Relaxed structures: InGaAsSb

In InGaAsSb, one As atom in 8 (next to 4 Ga) was replaced by P, Se or Sn. All runs used one cell of 32 atoms, in which the atoms and the lattice relaxed.

InGaAsSb (P-4m2), relaxed in r2SCAN:
{"group": "P-4m2", "cell": {"a": 4.322, "c": 12.296}, "sites": [["As", "1a", 0, 0, 0], ["As", "1d", 0, 0, 0.5], ["Ga", "2g", 0, 0.5, 0.1087], ["In", "2g", 0, 0.5, 0.6245], ["Sb", "2f", 0.5, 0.5, 0.2323]]}

InGaAsSb (P-4m2), relaxed in PBEsol:
{"group": "P-4m2", "cell": {"a": 4.309, "c": 12.228}, "sites": [["As", "1b", 0.5, 0.5, 0], ["As", "1c", 0.5, 0.5, 0.5], ["Ga", "2g", 0, 0.5, 0.8914], ["In", "2g", 0, 0.5, 0.3755], ["Sb", "2e", 0, 0, 0.2324]]}

InGaAsSb (P-4m2), relaxed in r2SCAN+D3(BJ)-ATM:
{"group": "P-4m2", "cell": {"a": 4.304, "c": 12.247}, "sites": [["As", "1b", 0.5, 0.5, 0], ["As", "1c", 0.5, 0.5, 0.5], ["Ga", "2g", 0, 0.5, 0.8915], ["In", "2g", 0, 0.5, 0.3754], ["Sb", "2e", 0, 0, 0.2321]]}

P substituting for As (next to 4 Ga) in InGaAsSb (P-4m2), 1 in 8, relaxed in r2SCAN:
{"group": "I-4m2", "cell": {"a": 8.622, "c": 24.552}, "sites": [["As", "2b", 0, 0, 0.5], ["As", "2c", 0, 0.5, 0.25], ["As", "2d", 0, 0.5, 0.75], ["As", "4e", 0, 0, 0.2512], ["As", "4f", 0, 0.5, 0.0003], ["Ga", "8i", 0, 0.2432, 0.0529], ["Ga", "8i", 0, 0.2509, 0.5543], ["In", "8i", 0, 0.2492, 0.8118], ["In", "8i", 0, 0.2517, 0.3132], ["P", "2a", 0, 0, 0], ["Sb", "16j", 0.2484, 0.2488, 0.8844]]}

P substituting for As (next to 4 Ga) in InGaAsSb (P-4m2), 1 in 8, relaxed in PBEsol:
{"group": "I-4m2", "cell": {"a": 8.595, "c": 24.411}, "sites": [["As", "2b", 0, 0, 0.5], ["As", "2c", 0, 0.5, 0.25], ["As", "2d", 0, 0.5, 0.75], ["As", "4e", 0, 0, 0.2514], ["As", "4f", 0, 0.5, 0.0003], ["Ga", "8i", 0, 0.243, 0.0528], ["Ga", "8i", 0, 0.2509, 0.5542], ["In", "8i", 0, 0.2491, 0.8118], ["In", "8i", 0, 0.2518, 0.3133], ["P", "2a", 0, 0, 0], ["Sb", "16j", 0.2483, 0.2487, 0.8844]]}

P substituting for As (next to 4 Ga) in InGaAsSb (P-4m2), 1 in 8, relaxed in r2SCAN+D3(BJ)-ATM:
{"group": "I-4m2", "cell": {"a": 8.585, "c": 24.428}, "sites": [["As", "2b", 0, 0, 0.5], ["As", "2c", 0, 0.5, 0.25], ["As", "2d", 0, 0.5, 0.75], ["As", "4e", 0, 0, 0.2513], ["As", "4f", 0, 0.5, 0.0003], ["Ga", "8i", 0, 0.2432, 0.0528], ["Ga", "8i", 0, 0.2508, 0.5542], ["In", "8i", 0, 0.2491, 0.8119], ["In", "8i", 0, 0.2518, 0.3133], ["P", "2a", 0, 0, 0], ["Sb", "16j", 0.2484, 0.2488, 0.8844]]}

Se substituting for As (next to 4 Ga) in InGaAsSb (P-4m2), 1 in 8, relaxed in r2SCAN:
{"group": "I-4m2", "cell": {"a": 8.707, "c": 24.479}, "sites": [["As", "2b", 0, 0, 0.5], ["As", "2c", 0, 0.5, 0.25], ["As", "2d", 0, 0.5, 0.75], ["As", "4e", 0, 0, 0.2509], ["As", "4f", 0, 0.5, 0.5016], ["Ga", "8i", 0, 0.248, 0.5543], ["Ga", "8i", 0, 0.2606, 0.0554], ["In", "8i", 0, 0.2487, 0.8116], ["In", "8i", 0, 0.2513, 0.3127], ["Sb", "16j", 0.2487, 0.2503, 0.8838], ["Se", "2a", 0, 0, 0]]}

Se substituting for As (next to 4 Ga) in InGaAsSb (P-4m2), 1 in 8, relaxed in PBEsol:
{"group": "I-4m2", "cell": {"a": 8.678, "c": 24.342}, "sites": [["As", "2b", 0, 0, 0.5], ["As", "2c", 0, 0.5, 0.25], ["As", "2d", 0, 0.5, 0.75], ["As", "4e", 0, 0, 0.2513], ["As", "4f", 0, 0.5, 0.5017], ["Ga", "8i", 0, 0.248, 0.5542], ["Ga", "8i", 0, 0.2599, 0.0554], ["In", "8i", 0, 0.2484, 0.8114], ["In", "8i", 0, 0.2518, 0.3129], ["Sb", "16j", 0.2482, 0.2505, 0.8838], ["Se", "2a", 0, 0, 0]]}

Se substituting for As (next to 4 Ga) in InGaAsSb (P-4m2), 1 in 8, relaxed in r2SCAN+D3(BJ)-ATM:
{"group": "I-4m2", "cell": {"a": 8.671, "c": 24.367}, "sites": [["As", "2b", 0, 0, 0.5], ["As", "2c", 0, 0.5, 0.25], ["As", "2d", 0, 0.5, 0.75], ["As", "4e", 0, 0, 0.251], ["As", "4f", 0, 0.5, 0.5017], ["Ga", "8i", 0, 0.248, 0.5543], ["Ga", "8i", 0, 0.2604, 0.0551], ["In", "8i", 0, 0.2486, 0.8116], ["In", "8i", 0, 0.2514, 0.3128], ["Sb", "16j", 0.2486, 0.2502, 0.884], ["Se", "2a", 0, 0, 0]]}

Sn substituting for As (next to 4 Ga) in InGaAsSb (P-4m2), 1 in 8, relaxed in r2SCAN:
{"group": "I-4m2", "cell": {"a": 8.647, "c": 24.867}, "sites": [["As", "2b", 0, 0, 0.5], ["As", "2c", 0, 0.5, 0.25], ["As", "2d", 0, 0.5, 0.75], ["As", "4e", 0, 0, 0.2456], ["As", "4f", 0, 0.5, 0.0005], ["Ga", "8i", 0, 0.2492, 0.5541], ["Ga", "8i", 0, 0.2587, 0.0565], ["In", "8i", 0, 0.2443, 0.3093], ["In", "8i", 0, 0.2536, 0.814], ["Sb", "16j", 0.2443, 0.248, 0.383], ["Sn", "2a", 0, 0, 0]]}

Sn substituting for As (next to 4 Ga) in InGaAsSb (P-4m2), 1 in 8, relaxed in PBEsol:
{"group": "I-4m2", "cell": {"a": 8.615, "c": 24.776}, "sites": [["As", "2b", 0, 0, 0.5], ["As", "2c", 0, 0.5, 0.25], ["As", "2d", 0, 0.5, 0.75], ["As", "4e", 0, 0, 0.2453], ["As", "4f", 0, 0.5, 0.0005], ["Ga", "8i", 0, 0.2492, 0.5539], ["Ga", "8i", 0, 0.2589, 0.0566], ["In", "8i", 0, 0.2439, 0.309], ["In", "8i", 0, 0.254, 0.8142], ["Sb", "16j", 0.2438, 0.2478, 0.383], ["Sn", "2a", 0, 0, 0]]}

Sn substituting for As (next to 4 Ga) in InGaAsSb (P-4m2), 1 in 8, relaxed in r2SCAN+D3(BJ)-ATM:
{"group": "I-4m2", "cell": {"a": 8.609, "c": 24.772}, "sites": [["As", "2b", 0, 0, 0.5], ["As", "2c", 0, 0.5, 0.25], ["As", "2d", 0, 0.5, 0.75], ["As", "4e", 0, 0, 0.2455], ["As", "4f", 0, 0.5, 0.0005], ["Ga", "8i", 0, 0.2492, 0.554], ["Ga", "8i", 0, 0.2587, 0.0565], ["In", "8i", 0, 0.2441, 0.3092], ["In", "8i", 0, 0.2538, 0.8141], ["Sb", "16j", 0.2441, 0.2479, 0.3831], ["Sn", "2a", 0, 0, 0]]}
